Relaxed structures: Ga2SiO5

One point defect at a time was put into Ga2SiO5: O vacancy (site 2 of 4); Ga vacancy (6-fold site); Si interstitial. The perfect cell has 32 atoms. Its lattice was held, and the atoms relaxed.

A neutral O vacancy (site 2 of 4) in Ga2SiO5 (Pnma), 32-atom cell, relaxed in PBE (VASP):
31
Lattice="0 5.9949 0 0 0 7.8089 8.0303 0 0" pbc="T T T"
O 1.927 3.158 0.892
O 1.927 5.834 0.892
Ga 2.786 1.499 1.1
O 7.633 1.499 1.138
Si 2.896 4.496 1.072
O 7.267 4.496 1.093
O 3.458 4.496 2.646
Si 6.828 4.496 2.689
O 3.583 1.499 2.778
Ga 6.862 1.499 2.824
O 5.909 3.133 2.944
O 5.909 5.86 2.944
O 0.135 4.496 3.551
Ga 4.067 3.006 3.922
Ga 4.067 5.986 3.922
O 0.002 1.499 4.177
O 2.197 0.129 4.888
O 2.197 2.868 4.888
O 4.838 1.499 4.998
Ga 1.22 4.496 4.983
Si 1.279 1.499 5.123
O 4.427 4.496 5.111
Si 5.229 1.499 6.615
O 0.429 4.496 6.649
O 0.704 1.499 6.682
O 6.052 0.095 6.955
O 6.052 2.902 6.955
Ga 4.795 4.496 7.034
O 3.857 1.499 7.442
Ga 7.941 3.005 7.757
Ga 7.941 5.988 7.757

A neutral Ga vacancy (6-fold site) in Ga2SiO5 (Pnma), 32-atom cell, spin-polarized, relaxed in PBE (VASP):
{"group": "P-1", "cell": {"a": 5.995, "b": 7.809, "c": 8.03, "alpha": 90.0, "beta": 90.0, "gamma": 90.0}, "sites": [["Ga", "1d", 0.5, 0, 0], ["Ga", "1g", 0, 0.5, 0.5], ["Ga", "1h", 0.5, 0.5, 0.5], ["Ga", "2i", 0.2482, 0.3852, 0.8453], ["Ga", "2i", 0.2533, 0.131, 0.3427], ["O", "2i", 0.0156, 0.8668, 0.7686], ["O", "2i", 0.0261, 0.6224, 0.2698], ["O", "2i", 0.2415, 0.5652, 0.9848], ["O", "2i", 0.2468, 0.64, 0.5907], ["O", "2i", 0.2509, 0.3473, 0.4512], ["O", "2i", 0.2593, 0.9656, 0.5029], ["O", "2i", 0.29, 0.8675, 0.1307], ["O", "2i", 0.2904, 0.164, 0.9199], ["O", "2i", 0.4731, 0.8612, 0.7762], ["O", "2i", 0.4755, 0.5957, 0.2697], ["Si", "2i", 0.244, 0.8409, 0.6618], ["Si", "2i", 0.256, 0.6616, 0.1601]]}

A neutral Si interstitial in Ga2SiO5 (Pnma), 32-atom cell, relaxed in PBE (VASP):
33
Lattice="0 5.9949 0 0 0 7.8089 8.0303 0 0" pbc="T T T"
Ga 0.005 3.093 0.014
Ga 2.698 1.639 0.236
O 3.763 5.156 0.222
O 1.848 3.366 0.705
O 7.42 1.544 1.037
O 7.117 4.474 1.091
Si 2.723 4.571 1.33
O 1.522 5.576 1.801
Si 1.839 1.161 2.328
Si 6.774 4.402 2.721
O 3.52 4.302 2.75
O 3.467 1.284 2.928
Ga 7.238 1.499 2.966
O 5.922 2.991 2.96
O 6.014 5.84 3.019
O 0.051 4.221 3.621
Ga 4.111 2.876 3.912
Ga 4.261 5.863 3.936
O 7.682 1.353 4.769
O 2.118 0.081 4.854
O 2.117 2.818 4.905
O 4.831 1.43 4.996
Ga 1.165 4.466 5.016
O 4.464 4.397 5.106
Si 1.218 1.441 5.182
Si 5.467 1.641 6.486
O 6.429 2.991 6.646
O 0.46 4.643 6.714
O 6.036 0.158 6.92
O 1.016 1.473 6.854
Ga 5.016 4.397 6.89
O 4.231 2.346 7.326
Ga 7.779 0.016 7.802
